Relaxed structures: ZrTiO4

In ZrTiO4, every Ti atom was replaced by Si, Ge or Hf. Each began in the structure of ZrTiO4, and the atoms and the lattice relaxed within its symmetry.

ZrSiO4 (Pmc21), unstable to distortion according to a learned potential, relaxed in PBEsol (Quantum ESPRESSO):
{"group": "Pmc2_1", "cell": {"a": 3.74, "b": 8.687, "c": 5.535}, "sites": [["O", "2a", 0, 0.0287, 0.6671], ["O", "2a", 0, 0.2896, 0.984], ["O", "2b", 0.5, 0.13, 0.9611], ["O", "2b", 0.5, 0.4336, 0.3899], ["Si", "2a", 0, 0.0922, 0.9423], ["Zr", "2b", 0.5, 0.3658, 0.0557]]}

ZrHfO4 (Pmc21), relaxed in PBEsol (Quantum ESPRESSO):
{"group": "Pmc2_1", "cell": {"a": 3.994, "b": 9.657, "c": 6.466}, "sites": [["Hf", "2a", 0, 0.1111, 0.9977], ["O", "2a", 0, 0.0012, 0.7464], ["O", "2a", 0, 0.3293, 0.0015], ["O", "2b", 0.5, 0.1665, 0.998], ["O", "2b", 0.5, 0.4982, 0.2542], ["Zr", "2b", 0.5, 0.3873, 0.0023]]}

ZrHfO4 (Pmc21), held on the lattice of ZrTiO4, relaxed in PBEsol (Quantum ESPRESSO):
{"group": "Pmc2_1", "cell": {"a": 3.856, "b": 9.355, "c": 6.13}, "sites": [["Hf", "2a", 0, 0.1107, 0.941], ["O", "2a", 0, 0.0527, 0.6398], ["O", "2a", 0, 0.3348, 0.9878], ["O", "2b", 0.5, 0.1633, 0.0081], ["O", "2b", 0.5, 0.4449, 0.3635], ["Zr", "2b", 0.5, 0.3889, 0.0598]]}
